Relaxed structures: Ca4Cu4SbAs3

Hydrostatic pressure was applied to Ca4Cu4SbAs3. The atoms and the lattice relaxed at each pressure.

Ca4Cu4SbAs3 (I4mm), relaxed in LDA (VASP):
{"group": "I4mm", "cell": {"a": 5.864, "c": 13.308}, "sites": [["As", "2a", 0, 0, 0.6277], ["As", "4b", 0, 0.5, 0.3609], ["Ca", "2a", 0, 0, 0.4], ["Ca", "2a", 0, 0, 0.9137], ["Ca", "4b", 0, 0.5, 0.0901], ["Cu", "8c", 0.2259, 0.2259, 0.7522], ["Sb", "2a", 0, 0, 0.1477]]}

Ca4Cu4SbAs3 (I4mm), relaxed in r2SCAN+D4 (our DFT code):
{"group": "I4mm", "cell": {"a": 5.968, "c": 13.514}, "sites": [["As", "2a", 0, 0, 0.6284], ["As", "4b", 0, 0.5, 0.3617], ["Ca", "2a", 0, 0, 0.3998], ["Ca", "2a", 0, 0, 0.9133], ["Ca", "4b", 0, 0.5, 0.09], ["Cu", "8c", 0.2258, 0.2258, 0.7521], ["Sb", "2a", 0, 0, 0.1466]]}

Ca4Cu4SbAs3 (I4mm), relaxed in OFR2 (VASP):
{"group": "I4mm", "cell": {"a": 5.936, "c": 13.483}, "sites": [["As", "2a", 0, 0, 0.6274], ["As", "4b", 0, 0.5, 0.3614], ["Ca", "2a", 0, 0, 0.4003], ["Ca", "2a", 0, 0, 0.9144], ["Ca", "4b", 0, 0.5, 0.0893], ["Cu", "8c", 0.225, 0.225, 0.7521], ["Sb", "2a", 0, 0, 0.1478]]}

Ca4Cu4SbAs3 (I4mm), at 5 GPa, relaxed in r2SCAN (our DFT code):
{"group": "I4mm", "cell": {"a": 5.863, "c": 13.279}, "sites": [["As", "2a", 0, 0, 0.627], ["As", "4b", 0, 0.5, 0.3628], ["Ca", "2a", 0, 0, 0.4018], ["Ca", "2a", 0, 0, 0.9141], ["Ca", "4b", 0, 0.5, 0.0884], ["Cu", "8c", 0.2273, 0.2273, 0.7522], ["Sb", "2a", 0, 0, 0.146]]}

Ca4Cu4SbAs3 (I4mm), at 5 GPa, relaxed in PBEsol (our DFT code):
{"group": "I4mm", "cell": {"a": 5.795, "c": 13.195}, "sites": [["As", "2a", 0, 0, 0.6266], ["As", "4b", 0, 0.5, 0.3624], ["Ca", "2a", 0, 0, 0.4025], ["Ca", "2a", 0, 0, 0.9149], ["Ca", "4b", 0, 0.5, 0.0879], ["Cu", "8c", 0.2279, 0.2279, 0.7522], ["Sb", "2a", 0, 0, 0.1464]]}

Ca4Cu4SbAs3 (I4mm), at 5 GPa, relaxed in r2SCAN+D4 (our DFT code):
{"group": "I4mm", "cell": {"a": 5.841, "c": 13.237}, "sites": [["As", "2a", 0, 0, 0.6267], ["As", "4b", 0, 0.5, 0.3631], ["Ca", "2a", 0, 0, 0.4021], ["Ca", "2a", 0, 0, 0.9143], ["Ca", "4b", 0, 0.5, 0.0881], ["Cu", "8c", 0.2275, 0.2275, 0.7522], ["Sb", "2a", 0, 0, 0.1458]]}

Ca4Cu4SbAs3 (I4mm), at 5 GPa, relaxed in HSE06 (our DFT code):
{"group": "I4mm", "cell": {"a": 5.89, "c": 13.334}, "sites": [["As", "2a", 0, 0, 0.6298], ["As", "4b", 0, 0.5, 0.364], ["Ca", "2a", 0, 0, 0.4042], ["Ca", "2a", 0, 0, 0.9119], ["Ca", "4b", 0, 0.5, 0.088], ["Cu", "8c", 0.2331, 0.2331, 0.752], ["Sb", "2a", 0, 0, 0.1421]]}

Ca4Cu4SbAs3 (I4mm), at 10 GPa, relaxed in r2SCAN (our DFT code):
{"group": "I4mm", "cell": {"a": 5.76, "c": 13.072}, "sites": [["As", "2a", 0, 0, 0.6257], ["As", "4b", 0, 0.5, 0.3638], ["Ca", "2a", 0, 0, 0.4031], ["Ca", "2a", 0, 0, 0.915], ["Ca", "4b", 0, 0.5, 0.0871], ["Cu", "8c", 0.2283, 0.2283, 0.7522], ["Sb", "2a", 0, 0, 0.1453]]}

Ca4Cu4SbAs3 (I4mm), at 10 GPa, relaxed in PBEsol (our DFT code):
{"group": "I4mm", "cell": {"a": 5.694, "c": 12.997}, "sites": [["As", "2a", 0, 0, 0.6252], ["As", "4b", 0, 0.5, 0.3636], ["Ca", "2a", 0, 0, 0.4038], ["Ca", "2a", 0, 0, 0.9158], ["Ca", "4b", 0, 0.5, 0.0866], ["Cu", "8c", 0.2287, 0.2287, 0.7523], ["Sb", "2a", 0, 0, 0.1454]]}

Ca4Cu4SbAs3 (I4mm), at 10 GPa, relaxed in r2SCAN+D4 (our DFT code):
{"group": "I4mm", "cell": {"a": 5.74, "c": 13.037}, "sites": [["As", "2a", 0, 0, 0.6255], ["As", "4b", 0, 0.5, 0.364], ["Ca", "2a", 0, 0, 0.4034], ["Ca", "2a", 0, 0, 0.9151], ["Ca", "4b", 0, 0.5, 0.0869], ["Cu", "8c", 0.2285, 0.2285, 0.7523], ["Sb", "2a", 0, 0, 0.145]]}

Ca4Cu4SbAs3 (I4mm), at 10 GPa, relaxed in HSE06 (our DFT code):
{"group": "I4mm", "cell": {"a": 5.783, "c": 13.114}, "sites": [["As", "2a", 0, 0, 0.6282], ["As", "4b", 0, 0.5, 0.3649], ["Ca", "2a", 0, 0, 0.4052], ["Ca", "2a", 0, 0, 0.9129], ["Ca", "4b", 0, 0.5, 0.087], ["Cu", "8c", 0.2333, 0.2333, 0.7521], ["Sb", "2a", 0, 0, 0.1417]]}

Ca4Cu4SbAs3 (I4mm), at 20 GPa, relaxed in r2SCAN (our DFT code):
{"group": "I4mm", "cell": {"a": 5.601, "c": 12.775}, "sites": [["As", "2a", 0, 0, 0.624], ["As", "4b", 0, 0.5, 0.3653], ["Ca", "2a", 0, 0, 0.4048], ["Ca", "2a", 0, 0, 0.9162], ["Ca", "4b", 0, 0.5, 0.0855], ["Cu", "8c", 0.2296, 0.2296, 0.7523], ["Sb", "2a", 0, 0, 0.144]]}

Ca4Cu4SbAs3 (I4mm), at 20 GPa, relaxed in PBEsol (our DFT code):
{"group": "I4mm", "cell": {"a": 5.539, "c": 12.711}, "sites": [["As", "2a", 0, 0, 0.6234], ["As", "4b", 0, 0.5, 0.3655], ["Ca", "2a", 0, 0, 0.4054], ["Ca", "2a", 0, 0, 0.9169], ["Ca", "4b", 0, 0.5, 0.0851], ["Cu", "8c", 0.2301, 0.2301, 0.7524], ["Sb", "2a", 0, 0, 0.1436]]}

Ca4Cu4SbAs3 (I4mm), at 20 GPa, relaxed in LDA (VASP):
{"group": "I4mm", "cell": {"a": 5.506, "c": 12.611}, "sites": [["As", "2a", 0, 0, 0.6228], ["As", "4b", 0, 0.5, 0.3656], ["Ca", "2a", 0, 0, 0.4049], ["Ca", "2a", 0, 0, 0.9167], ["Ca", "4b", 0, 0.5, 0.0855], ["Cu", "8c", 0.2296, 0.2296, 0.7524], ["Sb", "2a", 0, 0, 0.1437]]}

Ca4Cu4SbAs3 (I4mm), at 20 GPa, relaxed in r2SCAN+D4 (our DFT code):
{"group": "I4mm", "cell": {"a": 5.585, "c": 12.747}, "sites": [["As", "2a", 0, 0, 0.6238], ["As", "4b", 0, 0.5, 0.3655], ["Ca", "2a", 0, 0, 0.4049], ["Ca", "2a", 0, 0, 0.9163], ["Ca", "4b", 0, 0.5, 0.0854], ["Cu", "8c", 0.2297, 0.2297, 0.7524], ["Sb", "2a", 0, 0, 0.1437]]}

Ca4Cu4SbAs3 (I4mm), at 20 GPa, relaxed in OFR2 (VASP):
{"group": "I4mm", "cell": {"a": 5.562, "c": 12.737}, "sites": [["As", "2a", 0, 0, 0.6229], ["As", "4b", 0, 0.5, 0.3656], ["Ca", "2a", 0, 0, 0.4051], ["Ca", "2a", 0, 0, 0.9172], ["Ca", "4b", 0, 0.5, 0.085], ["Cu", "8c", 0.2292, 0.2292, 0.7523], ["Sb", "2a", 0, 0, 0.1443]]}

Ca4Cu4SbAs3 (I4mm), at 20 GPa, relaxed in HSE06 (our DFT code):
{"group": "I4mm", "cell": {"a": 5.619, "c": 12.799}, "sites": [["As", "2a", 0, 0, 0.626], ["As", "4b", 0, 0.5, 0.3661], ["Ca", "2a", 0, 0, 0.4064], ["Ca", "2a", 0, 0, 0.9143], ["Ca", "4b", 0, 0.5, 0.0856], ["Cu", "8c", 0.2336, 0.2336, 0.7522], ["Sb", "2a", 0, 0, 0.1409]]}
